Relaxed structures: Sn2Si9C

In Sn2Si9C, one Si atom in 27 (site 6 of 9) was replaced by P, Co or Ga. All runs used one cell of 36 atoms, in which the atoms and the lattice relaxed.

Sn2Si9C (P3m1), relaxed in HSE06:
{"group": "P3m1", "cell": {"a": 3.838, "c": 19.183}, "sites": [["C", "1c", "2/3", "1/3", 0.4756], ["Si", "1b", "1/3", "2/3", 0.1824], ["Si", "1b", "1/3", "2/3", 0.6475], ["Si", "1b", "1/3", "2/3", 0.8533], ["Si", "1b", "1/3", "2/3", 0.9769], ["Si", "1c", "2/3", "1/3", 0.0181], ["Si", "1c", "2/3", "1/3", 0.1417], ["Si", "1c", "2/3", "1/3", 0.3763], ["Si", "1c", "2/3", "1/3", 0.6884], ["Si", "1c", "2/3", "1/3", 0.812], ["Sn", "1b", "1/3", "2/3", 0.3167], ["Sn", "1b", "1/3", "2/3", 0.5109]]}

Sn2Si9C (P3m1), relaxed in HSEsol:
{"group": "P3m1", "cell": {"a": 3.815, "c": 19.095}, "sites": [["C", "1b", "1/3", "2/3", 0.4758], ["Si", "1b", "1/3", "2/3", 0.0182], ["Si", "1b", "1/3", "2/3", 0.1418], ["Si", "1b", "1/3", "2/3", 0.3764], ["Si", "1b", "1/3", "2/3", 0.6882], ["Si", "1b", "1/3", "2/3", 0.8119], ["Si", "1c", "2/3", "1/3", 0.1827], ["Si", "1c", "2/3", "1/3", 0.6472], ["Si", "1c", "2/3", "1/3", 0.8533], ["Si", "1c", "2/3", "1/3", 0.9768], ["Sn", "1c", "2/3", "1/3", 0.3166], ["Sn", "1c", "2/3", "1/3", 0.511]]}

P substituting for Si (site 6 of 9) in Sn2Si9C (P3m1), 1 in 27, relaxed in r2SCAN:
{"group": "P31m", "cell": {"a": 6.656, "c": 19.147}, "sites": [["C", "1a", 0, 0, 0.5243], ["C", "2b", "1/3", "2/3", 0.5229], ["P", "1a", 0, 0, 0.3111], ["Si", "1a", 0, 0, 0.1886], ["Si", "1a", 0, 0, 0.6234], ["Si", "1a", 0, 0, 0.8585], ["Si", "1a", 0, 0, 0.9823], ["Si", "2b", "1/3", "2/3", 0.1875], ["Si", "2b", "1/3", "2/3", 0.3102], ["Si", "2b", "1/3", "2/3", 0.6222], ["Si", "2b", "1/3", "2/3", 0.8594], ["Si", "2b", "1/3", "2/3", 0.9833], ["Si", "3c", 0, 0.3317, 0.3513], ["Si", "3c", 0, 0.332, 0.024], ["Si", "3c", 0, 0.3335, 0.1479], ["Si", "3c", 0, 0.3339, 0.8184], ["Sn", "3c", 0, 0.3317, 0.4884], ["Sn", "3c", 0, 0.3343, 0.6835]]}

P substituting for Si (site 6 of 9) in Sn2Si9C (P3m1), 1 in 27, relaxed in PBEsol:
{"group": "P31m", "cell": {"a": 6.633, "c": 19.098}, "sites": [["C", "1a", 0, 0, 0.4763], ["C", "2b", "1/3", "2/3", 0.478], ["P", "1a", 0, 0, 0.6889], ["Si", "1a", 0, 0, 0.0176], ["Si", "1a", 0, 0, 0.1413], ["Si", "1a", 0, 0, 0.3774], ["Si", "1a", 0, 0, 0.8112], ["Si", "2b", "1/3", "2/3", 0.0163], ["Si", "2b", "1/3", "2/3", 0.1402], ["Si", "2b", "1/3", "2/3", 0.3789], ["Si", "2b", "1/3", "2/3", 0.6899], ["Si", "2b", "1/3", "2/3", 0.8126], ["Si", "3c", 0, 0.331, 0.6488], ["Si", "3c", 0, 0.3318, 0.9759], ["Si", "3c", 0, 0.3333, 0.852], ["Si", "3c", 0, 0.3341, 0.181], ["Sn", "3c", 0, 0.3316, 0.5118], ["Sn", "3c", 0, 0.3346, 0.3159]]}

P substituting for Si (site 6 of 9) in Sn2Si9C (P3m1), 1 in 27, relaxed in HSE06:
{"group": "P31m", "cell": {"a": 6.646, "c": 19.09}, "sites": [["C", "1a", 0, 0, 0.4759], ["C", "2b", "1/3", "2/3", 0.4774], ["P", "1a", 0, 0, 0.6885], ["Si", "1a", 0, 0, 0.0179], ["Si", "1a", 0, 0, 0.1419], ["Si", "1a", 0, 0, 0.376], ["Si", "1a", 0, 0, 0.8109], ["Si", "2b", "1/3", "2/3", 0.0167], ["Si", "2b", "1/3", "2/3", 0.1409], ["Si", "2b", "1/3", "2/3", 0.3773], ["Si", "2b", "1/3", "2/3", 0.6896], ["Si", "2b", "1/3", "2/3", 0.8124], ["Si", "3c", 0, 0.666, 0.182], ["Si", "3c", 0, 0.6666, 0.8518], ["Si", "3c", 0, 0.6682, 0.976], ["Si", "3c", 0, 0.6684, 0.6485], ["Sn", "3c", 0, 0.6657, 0.3171], ["Sn", "3c", 0, 0.6683, 0.5113]]}

P substituting for Si (site 6 of 9) in Sn2Si9C (P3m1), 1 in 27, relaxed in HSEsol:
{"group": "P31m", "cell": {"a": 6.608, "c": 18.996}, "sites": [["C", "1a", 0, 0, 0.476], ["C", "2b", "1/3", "2/3", 0.4776], ["P", "1a", 0, 0, 0.6883], ["Si", "1a", 0, 0, 0.0181], ["Si", "1a", 0, 0, 0.1421], ["Si", "1a", 0, 0, 0.376], ["Si", "1a", 0, 0, 0.8107], ["Si", "2b", "1/3", "2/3", 0.0167], ["Si", "2b", "1/3", "2/3", 0.141], ["Si", "2b", "1/3", "2/3", 0.3775], ["Si", "2b", "1/3", "2/3", 0.6895], ["Si", "2b", "1/3", "2/3", 0.8123], ["Si", "3c", 0, 0.6659, 0.1823], ["Si", "3c", 0, 0.6667, 0.8517], ["Si", "3c", 0, 0.6683, 0.9759], ["Si", "3c", 0, 0.6688, 0.6483], ["Sn", "3c", 0, 0.6655, 0.317], ["Sn", "3c", 0, 0.6684, 0.5114]]}

Co substituting for Si (site 6 of 9) in Sn2Si9C (P3m1), 1 in 27, relaxed in r2SCAN:
{"group": "P31m", "cell": {"a": 6.634, "c": 19.146}, "sites": [["C", "1a", 0, 0, 0.5242], ["C", "2b", "1/3", "2/3", 0.5219], ["Co", "1a", 0, 0, 0.3153], ["Si", "1a", 0, 0, 0.1991], ["Si", "1a", 0, 0, 0.6218], ["Si", "1a", 0, 0, 0.8591], ["Si", "1a", 0, 0, 0.9829], ["Si", "2b", "1/3", "2/3", 0.1887], ["Si", "2b", "1/3", "2/3", 0.3115], ["Si", "2b", "1/3", "2/3", 0.6199], ["Si", "2b", "1/3", "2/3", 0.8604], ["Si", "2b", "1/3", "2/3", 0.9845], ["Si", "3c", 0, 0.6657, 0.8187], ["Si", "3c", 0, 0.6684, 0.0258], ["Si", "3c", 0, 0.6719, 0.1498], ["Si", "3c", 0, 0.682, 0.3464], ["Sn", "3c", 0, 0.6651, 0.6838], ["Sn", "3c", 0, 0.6695, 0.4836]]}

Co substituting for Si (site 6 of 9) in Sn2Si9C (P3m1), 1 in 27, relaxed in PBEsol:
{"group": "P31m", "cell": {"a": 6.602, "c": 19.147}, "sites": [["C", "1a", 0, 0, 0.5235], ["C", "2b", "1/3", "2/3", 0.5216], ["Co", "1a", 0, 0, 0.3126], ["Si", "1a", 0, 0, 0.1976], ["Si", "1a", 0, 0, 0.6207], ["Si", "1a", 0, 0, 0.8598], ["Si", "1a", 0, 0, 0.9834], ["Si", "2b", "1/3", "2/3", 0.1893], ["Si", "2b", "1/3", "2/3", 0.3121], ["Si", "2b", "1/3", "2/3", 0.6191], ["Si", "2b", "1/3", "2/3", 0.8607], ["Si", "2b", "1/3", "2/3", 0.9844], ["Si", "3c", 0, 0.6659, 0.8191], ["Si", "3c", 0, 0.6676, 0.026], ["Si", "3c", 0, 0.6714, 0.1496], ["Si", "3c", 0, 0.687, 0.3467], ["Sn", "3c", 0, 0.6654, 0.6845], ["Sn", "3c", 0, 0.6688, 0.4835]]}

Co substituting for Si (site 6 of 9) in Sn2Si9C (P3m1), 1 in 27, relaxed in HSE06:
{"group": "P31m", "cell": {"a": 6.626, "c": 19.082}, "sites": [["C", "1a", 0, 0, 0.4763], ["C", "2b", "1/3", "2/3", 0.479], ["Co", "1a", 0, 0, 0.6818], ["Si", "1a", 0, 0, 0.0175], ["Si", "1a", 0, 0, 0.1414], ["Si", "1a", 0, 0, 0.3783], ["Si", "1a", 0, 0, 0.798], ["Si", "2b", "1/3", "2/3", 0.015], ["Si", "2b", "1/3", "2/3", 0.1395], ["Si", "2b", "1/3", "2/3", 0.3806], ["Si", "2b", "1/3", "2/3", 0.6891], ["Si", "2b", "1/3", "2/3", 0.8119], ["Si", "3c", 0, 0.6653, 0.1814], ["Si", "3c", 0, 0.6694, 0.9739], ["Si", "3c", 0, 0.6737, 0.8497], ["Si", "3c", 0, 0.6798, 0.654], ["Sn", "3c", 0, 0.6648, 0.3166], ["Sn", "3c", 0, 0.6698, 0.5165]]}

Co substituting for Si (site 6 of 9) in Sn2Si9C (P3m1), 1 in 27, relaxed in HSEsol:
{"group": "P31m", "cell": {"a": 6.587, "c": 18.967}, "sites": [["C", "1a", 0, 0, 0.4765], ["C", "2b", "1/3", "2/3", 0.4795], ["Co", "1a", 0, 0, 0.6808], ["Si", "1a", 0, 0, 0.0179], ["Si", "1a", 0, 0, 0.142], ["Si", "1a", 0, 0, 0.3782], ["Si", "1a", 0, 0, 0.7965], ["Si", "2b", "1/3", "2/3", 0.015], ["Si", "2b", "1/3", "2/3", 0.1396], ["Si", "2b", "1/3", "2/3", 0.3807], ["Si", "2b", "1/3", "2/3", 0.6889], ["Si", "2b", "1/3", "2/3", 0.8118], ["Si", "3c", 0, 0.6651, 0.1819], ["Si", "3c", 0, 0.6698, 0.9738], ["Si", "3c", 0, 0.6746, 0.8494], ["Si", "3c", 0, 0.6807, 0.6538], ["Sn", "3c", 0, 0.6646, 0.3169], ["Sn", "3c", 0, 0.67, 0.5165]]}

Ga substituting for Si (site 6 of 9) in Sn2Si9C (P3m1), 1 in 27, relaxed in r2SCAN:
{"group": "P31m", "cell": {"a": 6.653, "c": 19.295}, "sites": [["C", "1a", 0, 0, 0.4762], ["C", "2b", "1/3", "2/3", 0.4744], ["Ga", "1a", 0, 0, 0.6881], ["Si", "1a", 0, 0, 0.0167], ["Si", "1a", 0, 0, 0.1399], ["Si", "1a", 0, 0, 0.3791], ["Si", "1a", 0, 0, 0.8128], ["Si", "2b", "1/3", "2/3", 0.0179], ["Si", "2b", "1/3", "2/3", 0.1409], ["Si", "2b", "1/3", "2/3", 0.3775], ["Si", "2b", "1/3", "2/3", 0.6875], ["Si", "2b", "1/3", "2/3", 0.8114], ["Si", "3c", 0, 0.3326, 0.1813], ["Si", "3c", 0, 0.3328, 0.8533], ["Si", "3c", 0, 0.3348, 0.9762], ["Si", "3c", 0, 0.338, 0.649], ["Sn", "3c", 0, 0.3321, 0.3152], ["Sn", "3c", 0, 0.3361, 0.5142]]}

Ga substituting for Si (site 6 of 9) in Sn2Si9C (P3m1), 1 in 27, relaxed in PBEsol:
{"group": "P31m", "cell": {"a": 6.633, "c": 19.249}, "sites": [["C", "1a", 0, 0, 0.477], ["C", "2b", "1/3", "2/3", 0.475], ["Ga", "1a", 0, 0, 0.6881], ["Si", "1a", 0, 0, 0.0164], ["Si", "1a", 0, 0, 0.1396], ["Si", "1a", 0, 0, 0.3797], ["Si", "1a", 0, 0, 0.8127], ["Si", "2b", "1/3", "2/3", 0.0179], ["Si", "2b", "1/3", "2/3", 0.1409], ["Si", "2b", "1/3", "2/3", 0.3779], ["Si", "2b", "1/3", "2/3", 0.6874], ["Si", "2b", "1/3", "2/3", 0.8112], ["Si", "3c", 0, 0.6622, 0.6489], ["Si", "3c", 0, 0.665, 0.9761], ["Si", "3c", 0, 0.6671, 0.8531], ["Si", "3c", 0, 0.6675, 0.1813], ["Sn", "3c", 0, 0.6639, 0.5141], ["Sn", "3c", 0, 0.6682, 0.3151]]}

Ga substituting for Si (site 6 of 9) in Sn2Si9C (P3m1), 1 in 27, relaxed in HSE06:
{"group": "P31m", "cell": {"a": 6.643, "c": 19.267}, "sites": [["C", "1a", 0, 0, 0.5235], ["C", "2b", "1/3", "2/3", 0.5254], ["Ga", "1a", 0, 0, 0.3119], ["Si", "1a", 0, 0, 0.1868], ["Si", "1a", 0, 0, 0.6206], ["Si", "1a", 0, 0, 0.8602], ["Si", "1a", 0, 0, 0.9834], ["Si", "2b", "1/3", "2/3", 0.1887], ["Si", "2b", "1/3", "2/3", 0.3125], ["Si", "2b", "1/3", "2/3", 0.6223], ["Si", "2b", "1/3", "2/3", 0.859], ["Si", "2b", "1/3", "2/3", 0.982], ["Si", "3c", 0, 0.3325, 0.8187], ["Si", "3c", 0, 0.333, 0.1467], ["Si", "3c", 0, 0.335, 0.0237], ["Si", "3c", 0, 0.3389, 0.3513], ["Sn", "3c", 0, 0.3319, 0.6848], ["Sn", "3c", 0, 0.3362, 0.486]]}

Ga substituting for Si (site 6 of 9) in Sn2Si9C (P3m1), 1 in 27, relaxed in HSEsol:
{"group": "P31m", "cell": {"a": 6.604, "c": 19.174}, "sites": [["C", "1a", 0, 0, 0.4767], ["C", "2b", "1/3", "2/3", 0.4748], ["Ga", "1a", 0, 0, 0.688], ["Si", "1a", 0, 0, 0.0167], ["Si", "1a", 0, 0, 0.14], ["Si", "1a", 0, 0, 0.3795], ["Si", "1a", 0, 0, 0.8128], ["Si", "2b", "1/3", "2/3", 0.0182], ["Si", "2b", "1/3", "2/3", 0.1412], ["Si", "2b", "1/3", "2/3", 0.3777], ["Si", "2b", "1/3", "2/3", 0.6873], ["Si", "2b", "1/3", "2/3", 0.8111], ["Si", "3c", 0, 0.6619, 0.6483], ["Si", "3c", 0, 0.665, 0.9762], ["Si", "3c", 0, 0.667, 0.8532], ["Si", "3c", 0, 0.6675, 0.1817], ["Sn", "3c", 0, 0.6639, 0.5139], ["Sn", "3c", 0, 0.6682, 0.3153]]}
